Relaxed structures: Au5Ag4Zn4

Films of Au5Ag4Zn4 with (110) faces were cut to different thicknesses. Each has the bulk's composition, and bare surfaces. Indices refer to the conventional cell of the ordered crystal (I4/m). The in-plane lattice was held at the bulk's, and all atoms relaxed.

Au5Ag4Zn4 (I4/m), relaxed in PBEsol:
{"group": "I4/m", "cell": {"a": 10.069, "c": 4.085}, "sites": [["Ag", "8h", 0.0885, 0.3868, 0], ["Au", "2a", 0, 0, 0], ["Au", "8h", 0.0676, 0.1928, 0.5], ["Zn", "8h", 0.1366, 0.768, 0]]}

The (110) surface of Au5Ag4Zn4 (I4/m), 7.1 Å film, relaxed in r2SCAN:
13
Lattice="7.4518 -0.0204 0 -1.1485 3.9951 0 0 0 19.7574" pbc="T T F"
Ag 4.918 1.414 6.72
Zn 0.181 2.215 7.408
Ag 2.783 2.963 7.642
Au 5.529 3.752 7.992
Au 1.866 0.537 8.79
Zn 4.33 1.245 9.34
Au -0.574 1.998 9.879
Zn 1.974 2.73 10.418
Au 4.437 3.438 10.967
Au 0.775 0.223 11.765
Ag 3.52 1.012 12.115
Zn 6.122 1.76 12.349
Ag 1.385 2.561 13.038

The (110) surface of Au5Ag4Zn4 (I4/m), 7.1 Å film, relaxed in PBEsol:
13
Lattice="7.407 0.0041 0 -1.1287 3.9261 0 0 0 19.7574" pbc="T T F"
Ag 4.834 1.39 6.723
Zn 0.098 2.153 7.383
Ag 2.691 2.899 7.667
Au 5.407 3.68 8.059
Au 1.779 0.512 8.82
Zn 4.274 1.229 9.311
Au -0.564 1.963 9.879
Zn 2.004 2.701 10.447
Au 4.499 3.419 10.937
Au 0.872 0.251 11.698
Ag 3.588 1.031 12.09
Zn 6.181 1.777 12.374
Ag 1.444 2.54 13.035

The (110) surface of Au5Ag4Zn4 (I4/m), 14.2 Å film, relaxed in r2SCAN:
26
Lattice="7.4518 -0.0204 0 -1.1485 3.9951 0 0 0 26.8727" pbc="T T F"
Ag 4.802 1.381 6.626
Zn 0.028 2.171 7.48
Ag 2.659 2.927 7.616
Au 5.422 3.721 7.932
Au 1.719 0.494 8.761
Zn 4.187 1.204 9.205
Au 6.689 1.923 10.015
Zn 1.808 2.682 10.46
Au 4.342 3.411 10.694
Au 0.857 0.246 11.657
Ag 3.598 1.034 12.016
Zn 6.263 1.8 12.61
Ag 1.474 2.586 13.26
Ag 4.255 3.386 13.613
Zn 0.615 0.177 14.263
Ag 3.279 0.943 14.857
Au 6.021 1.731 15.216
Au 1.387 2.561 16.179
Zn 3.921 3.29 16.413
Au 0.188 0.054 16.858
Zn 2.691 0.774 17.668
Au 5.158 1.483 18.112
Au 0.307 2.251 18.941
Ag 3.07 3.045 19.257
Zn 5.701 3.801 19.393
Ag 2.075 0.597 20.247

The (110) surface of Au5Ag4Zn4 (I4/m), 14.2 Å film, relaxed in PBEsol:
26
Lattice="7.407 0.0041 0 -1.1287 3.9261 0 0 0 26.8727" pbc="T T F"
Ag 4.747 1.365 6.684
Zn 0 2.125 7.438
Ag 2.612 2.876 7.679
Au 5.347 3.663 8.022
Au 1.675 0.482 8.804
Zn 4.163 1.197 9.251
Au 6.724 1.933 9.987
Zn 1.871 2.663 10.497
Au 4.414 3.394 10.759
Au 0.867 0.249 11.666
Ag 3.587 1.031 12.021
Zn 6.207 1.784 12.586
Ag 1.47 2.548 13.244
Ag 4.244 3.345 13.628
Zn 0.636 0.183 14.287
Ag 3.256 0.936 14.852
Au 5.976 1.718 15.206
Au 1.3 2.499 16.114
Zn 3.843 3.23 16.375
Au 0.119 0.034 16.886
Zn 2.68 0.77 17.622
Au 5.168 1.486 18.068
Au 0.367 2.231 18.85
Ag 3.102 3.017 19.194
Zn 5.714 3.768 19.434
Ag 2.096 0.602 20.189

The (110) surface of Au5Ag4Zn4 (I4/m), 21.3 Å film, relaxed in r2SCAN:
39
Lattice="7.4518 -0.0204 0 -1.1485 3.9951 0 0 0 33.9879" pbc="T T F"
Ag 4.776 1.373 6.585
Zn 0.005 2.164 7.432
Ag 2.637 2.921 7.584
Au 5.397 3.714 7.891
Au 1.7 0.489 8.725
Zn 4.174 1.2 9.167
Au 6.7 1.926 9.977
Zn 1.799 2.68 10.43
Au 4.338 3.41 10.652
Au 0.817 0.235 11.678
Ag 3.572 1.027 11.974
Zn 6.232 1.792 12.557
Ag 1.468 2.585 13.214
Ag 4.252 3.385 13.558
Zn 0.637 0.183 14.339
Ag 3.267 0.939 14.845
Au 6.015 1.729 15.15
Au 1.248 2.521 16.092
Zn 3.785 3.251 16.315
Au 0 0 16.994
Zn 2.518 0.724 17.673
Au 5.055 1.453 17.896
Au 0.289 2.246 18.838
Ag 3.037 3.036 19.143
Zn 5.666 3.792 19.649
Ag 2.051 0.59 20.43
Ag 4.836 1.39 20.774
Zn 0.071 2.183 21.431
Ag 2.732 2.948 22.014
Au 5.486 3.74 22.31
Au 1.966 0.565 23.336
Zn 4.505 1.295 23.558
Au -0.396 2.049 24.01
Zn 2.129 2.775 24.821
Au 4.604 3.486 25.263
Au 0.906 0.261 26.097
Ag 3.667 1.054 26.404
Zn 6.298 1.811 26.556
Ag 1.527 2.602 27.403

The (110) surface of Au5Ag4Zn4 (I4/m), 21.3 Å film, relaxed in PBEsol:
39
Lattice="7.407 0.0041 0 -1.1287 3.9261 0 0 0 33.9879" pbc="T T F"
Ag 4.659 1.339 6.661
Zn -0.081 2.102 7.408
Ag 2.533 2.853 7.662
Au 5.268 3.64 7.99
Au 1.596 0.459 8.777
Zn 4.09 1.176 9.231
Au 6.666 1.916 9.968
Zn 1.804 2.644 10.48
Au 4.351 3.376 10.733
Au 0.794 0.228 11.676
Ag 3.522 1.013 12.007
Zn 6.145 1.766 12.562
Ag 1.42 2.534 13.224
Ag 4.194 3.331 13.601
Zn 0.606 0.174 14.335
Ag 3.215 0.924 14.86
Au 5.945 1.709 15.173
Au 1.199 2.47 16.075
Zn 3.742 3.201 16.325
Au 0 0 16.994
Zn 2.537 0.729 17.663
Au 5.08 1.46 17.913
Au 0.333 2.221 18.815
Ag 3.063 3.006 19.128
Zn 5.672 3.756 19.652
Ag 2.084 0.599 20.387
Ag 4.858 1.397 20.764
Zn 0.134 2.164 21.426
Ag 2.756 2.918 21.981
Au 5.485 3.702 22.312
Au 1.928 0.554 23.255
Zn 4.475 1.286 23.508
Au -0.388 2.014 24.02
Zn 2.189 2.755 24.757
Au 4.682 3.471 25.21
Au 1.011 0.291 25.998
Ag 3.746 1.077 26.326
Zn 6.359 1.828 26.58
Ag 1.619 2.591 27.327
